Computed properties of BaSr2V3O9 (P-3m1)

This crystal was derived from BaVO3 (Pm-3m) by replacing 66.7% of the Ba by Sr in an ordered pattern.

How was it computed?
Our DFT code relaxed the cell in r2SCAN, with our DFT code's soft PAW datasets, plane waves to 500 eV, Gaussian smearing of 0.1 eV. That geometry also served for the hybrid HSE06 (our DFT code). A copy was also relaxed with the machine-learned potential MACE-MPA-0.

Computing times, on virtual CPUs of a shared AMD EPYC server
Method | k-points | One run
r2SCAN (our DFT code) | 6×6×5 | 56 s on 1 CPU
r2SCAN (VASP) | 6×6×5 | not given
r2SCAN+D3(BJ) (our DFT code) | 6×6×5 | 56 s on 2 CPUs
SCAN+rVV10 (VASP) | 6×6×5 | not given
HSE06 (our DFT code) | 6×6×5 | 90 s on 6 CPUs
MACE-MPA-0 | n/a | under 1 s on 1 CPU
PBEsol+DMFT (w2dynamics) | 8×8×6 | not given
One run is the wall time to compute the 15-atom cell from scratch, at fixed geometry with those k-points, plus any analysis of its bands, orbitals and charges, which differs between methods. DMFT's k-points and times are for primitive cells, which can have fewer atoms, and one run covers its bands and all the iterations of its loop.

A machine-learned potential finds that this structure, once disturbed, distorts and gains at least 14 meV per atom. HSE06 tends to make a metal's bands too wide and its moments too large, so a GGA is often nearer to measurement. The density of states is a broadened average over interpolated bands, and can be 20% or more from the value at the Fermi level itself.

Where are the atoms?
The crystal is trigonal (P-3m1). Its primitive cell in POSCAR format:
BaSr2V3O9
1.0
3.8621 0 3.8621
0 3.8621 3.8621
-3.8587 -3.8587 3.8587
O V Sr Ba
9 3 2 1
Direct
0.0033 0.4984 0.0037
0.3301 0.835 0.3296
0.6667 0.1667 0.6667
0.4984 0.0033 0.0037
0.835 0.3301 0.3296
0.1667 0.6667 0.6667
0.1667 0.1667 0.6667
0.4984 0.4984 0.0037
0.835 0.835 0.3296
0.3333 0.3333 0.8358
0.6667 0.6667 0.1667
0 0 0.4975
0 0 0.0004
0.3333 0.3333 0.333
0.6667 0.6667 0.6667

What does the calculation predict?
Property | Method and value
Formation energy (eV/atom) | r2SCAN gives −2.992
Volume per atom (Å³) | r2SCAN gives 11.51, MACE-MPA-0 gives 12.35
Density of states within 0.4 eV of E_F (states/eV per atom) | r2SCAN gives 0.36, HSE06 gives 0.28

It has no band gap in r2SCAN, and the states at the Fermi level are mainly V d. It has none in HSE06 either. Dynamical mean-field theory (PBEsol+DMFT in w2dynamics; U = 5.8 eV and J = 0.64 eV on V d; a static U of 8 eV on O p) describes the paramagnet at 600 K. Such results depend on U and J, and some true Mott insulators stay metals. The paramagnet is a Fermi liquid. It has a mass enhancement of 1.6 and no large unscreened d moment.

What is known of its stability?
At 0 K, MACE-MPA-0 finds it unstable, with imaginary vibration at the zone centre (down to 305i cm⁻¹).